Crystal record: Hf10VSb5 (I422)

The starting structure is Materials Project mp-1224489.

VASP relaxed the atoms and the lattice in PBE, with PBE PAW potentials (V_pv, Sb, Hf_pv), a 520 eV cutoff, Gaussian smearing of 0.1 eV and 5×5×5 k-points along the computed cell's own vectors. The spins are collinear and spin–orbit coupling is left out, so no moment has an orbital part. An atom's moment is the part within a sphere round it, so the atoms' moments needn't add up to the cell's.

Computing times, on virtual CPUs of a shared server
Method | k-points | Work | Runs | Total CPU time
PBE (VASP) | 5×5×5 | 1 cell of 16 atoms, relaxed | 3 | 94 min
A total includes any relaxation, mostly from another method's geometry, and further runs for band edges, spin states, other properties or references, whose cells and meshes can differ.

The PBE formation energy is against the pure elements, each relaxed by the same method, and has no fitted corrections. In a test on known compounds, such values lay typically 0.05 eV per atom from measured enthalpies, and over 0.18 in one case of ten. It doesn't show whether the crystal is stable against other compounds.

The crystal is tetragonal, I422 (No. 97), with a = 11.057 Å, c = 5.586 Å. These and the sites are of the conventional cell, and the computed one has 16 atoms.

Element | Site | Position | Spin moment in PBE (μB)
V | 2b | 0, 0, 1/2 | 0.00
Sb | 8j | 0.1636, 0.3364, 1/4 | 0.00
Sb | 2a | 0, 0, 0 | 0.00
Hf | 16k | 0.2157, 0.0762, 0.2639 | 0.00
Hf | 4c | 0, 1/2, 0 | 0.00

Net spin moment of the 16-atom cell: PBE gives 0.00 μB
Formation energy: PBE gives −0.425 eV/atom
Volume: PBE gives 21.34 Å³ per atom

In PBE the state given has no atom with a moment of 0.1 μB or more, and no gap or one of under 0.1 eV. Its spins started with sizes of 2.5 μB on V. The crystal was relaxed from a start with parallel spins. No antiparallel start was tried, and one might keep its moments. The relaxation kept the symmetry of the atoms and their starting spins. Any distortions of under 0.02 Å were then averaged out.